Relaxed structures: HgGa2Se2

The outermost plane of Se on both faces of a (010) film of HgGa2Se2 was replaced by S or Te. The film has 25 atoms in its cell. They relaxed, at the in-plane lattice that an earlier step gave it.

A (010) film of HgGa2Se2, about 9 Å thick ({11-20} on the underlying hexagonal axes), relaxed in PBEsol:
25
Lattice="11.1123 0.0014 0 -1.2674 6.3419 0 0 0 20.4691" pbc="T T F"
Se 2.844 1.804 6.313
Se 7.001 4.54 6.313
Ga 4.351 0.144 6.812
Ga 5.494 6.2 6.812
Hg -0.634 3.171 7.183
Se 7.715 1.509 8.34
Ga 3.731 2.928 8.284
Ga 6.114 3.415 8.284
Se 2.13 4.834 8.34
Hg 0 0 8.581
Ga 6.767 0.195 10.235
Se 2.798 1.701 10.235
Hg -0.634 3.171 10.235
Se 7.047 4.642 10.235
Ga 3.078 6.148 10.235
Hg 0 0 11.888
Se 7.715 1.509 12.129
Se 2.13 4.834 12.129
Ga 3.731 2.928 12.185
Ga 6.114 3.415 12.185
Hg -0.634 3.171 13.286
Ga 4.351 0.144 13.657
Ga 5.494 6.2 13.657
Se 2.844 1.804 14.156
Se 7.001 4.54 14.156

A (010) film of HgGa2Se2, about 9 Å thick ({11-20} on the underlying hexagonal axes), relaxed in r2SCAN:
25
Lattice="11.1123 0.0014 0 -1.2674 6.3419 0 0 0 20.4691" pbc="T T F"
Se 2.865 1.84 6.263
Se 6.98 4.504 6.263
Ga 4.357 0.16 6.702
Ga 5.488 6.183 6.702
Hg -0.634 3.171 7.009
Se 7.664 1.452 8.304
Ga 3.729 2.947 8.259
Ga 6.116 3.396 8.259
Se 2.181 4.891 8.304
Hg 0 0 8.494
Ga 6.765 0.169 10.235
Se 2.818 1.734 10.235
Hg -0.634 3.171 10.235
Se 7.027 4.609 10.235
Ga 3.08 6.174 10.235
Hg 0 0 11.975
Se 7.664 1.452 12.165
Ga 3.729 2.947 12.21
Ga 6.116 3.396 12.21
Se 2.181 4.891 12.165
Hg -0.634 3.171 13.461
Ga 4.357 0.16 13.768
Ga 5.488 6.183 13.768
Se 2.865 1.84 14.206
Se 6.98 4.504 14.206

A (010) film of HgGa2Se2, about 9 Å thick ({11-20} on the underlying hexagonal axes), with S for the outermost Se, relaxed in PBEsol:
25
Lattice="11.1123 0.0014 0 -1.2674 6.3419 0 0 0 20.8433" pbc="T T F"
S 2.974 1.768 6.628
S 6.871 4.575 6.628
Ga 4.355 0.148 7.053
Ga 5.49 6.196 7.053
Hg -0.634 3.171 7.371
Se 7.724 1.541 8.526
Ga 3.738 2.903 8.48
Ga 6.107 3.441 8.48
Se 2.121 4.802 8.526
Hg 0 0 8.769
Ga 6.769 0.221 10.422
Se 2.792 1.676 10.422
Hg -0.634 3.171 10.422
Se 7.052 4.668 10.422
Ga 3.076 6.123 10.422
Hg 0 0 12.074
Se 7.724 1.541 12.317
Se 2.121 4.802 12.317
Ga 3.738 2.903 12.363
Ga 6.107 3.441 12.363
Hg -0.634 3.171 13.473
Ga 4.355 0.148 13.791
Ga 5.49 6.196 13.791
S 2.974 1.768 14.216
S 6.871 4.575 14.216

A (010) film of HgGa2Se2, about 9 Å thick ({11-20} on the underlying hexagonal axes), with S for the outermost Se, relaxed in r2SCAN:
25
Lattice="11.1123 0.0014 0 -1.2674 6.3419 0 0 0 20.8433" pbc="T T F"
S 2.986 1.802 6.586
S 6.859 4.542 6.586
Ga 4.36 0.167 6.94
Ga 5.485 6.176 6.94
Hg -0.634 3.171 7.185
Se 7.671 1.483 8.49
Ga 3.736 2.921 8.456
Ga 6.109 3.423 8.456
Se 2.173 4.86 8.49
Hg 0 0 8.66
Ga 6.767 0.193 10.422
Se 2.812 1.708 10.422
Hg -0.634 3.171 10.422
Se 7.033 4.635 10.422
Ga 3.078 6.151 10.422
Hg 0 0 12.183
Se 7.671 1.483 12.353
Ga 3.736 2.921 12.387
Ga 6.109 3.423 12.387
Se 2.173 4.86 12.353
Hg -0.634 3.171 13.658
Ga 4.36 0.167 13.904
Ga 5.485 6.176 13.904
S 2.986 1.802 14.258
S 6.859 4.542 14.258

A (010) film of HgGa2Se2, about 9 Å thick ({11-20} on the underlying hexagonal axes), with Te for the outermost Se, relaxed in PBEsol:
25
Lattice="11.1123 0.0014 0 -1.2674 6.3419 0 0 0 20.8433" pbc="T T F"
Te 2.63 1.855 6.309
Te 7.215 4.489 6.309
Ga 4.347 0.134 6.906
Ga 5.498 6.209 6.906
Hg -0.634 3.171 7.382
Ga 3.719 2.968 8.449
Ga 6.126 3.376 8.449
Se 7.698 1.451 8.527
Se 2.147 4.893 8.527
Hg 0 0 8.788
Ga 6.763 0.152 10.422
Se 2.811 1.75 10.422
Hg -0.634 3.171 10.422
Se 7.034 4.593 10.422
Ga 3.082 6.191 10.422
Hg 0 0 12.056
Se 7.698 1.451 12.317
Se 2.147 4.893 12.317
Ga 3.719 2.968 12.394
Ga 6.126 3.376 12.394
Hg -0.634 3.171 13.461
Ga 4.347 0.134 13.937
Ga 5.498 6.209 13.937
Te 2.63 1.855 14.535
Te 7.215 4.489 14.535

A (010) film of HgGa2Se2, about 9 Å thick ({11-20} on the underlying hexagonal axes), with Te for the outermost Se, relaxed in r2SCAN:
25
Lattice="11.1123 0.0014 0 -1.2674 6.3419 0 0 0 20.8433" pbc="T T F"
Te 2.677 1.888 6.231
Te 7.168 4.455 6.231
Ga 4.354 0.137 6.814
Ga 5.491 6.206 6.814
Hg -0.634 3.171 7.246
Ga 3.717 2.981 8.421
Ga 6.128 3.362 8.421
Se 7.657 1.407 8.495
Se 2.188 4.937 8.495
Hg 0 0 8.721
Ga 6.761 0.134 10.422
Se 2.833 1.776 10.422
Hg -0.634 3.171 10.422
Se 7.012 4.567 10.422
Ga 3.084 6.209 10.422
Hg 0 0 12.122
Se 7.657 1.407 12.348
Se 2.188 4.937 12.348
Ga 3.717 2.981 12.422
Ga 6.128 3.362 12.422
Hg -0.634 3.171 13.597
Ga 4.354 0.137 14.029
Ga 5.491 6.206 14.029
Te 2.677 1.888 14.612
Te 7.168 4.455 14.612
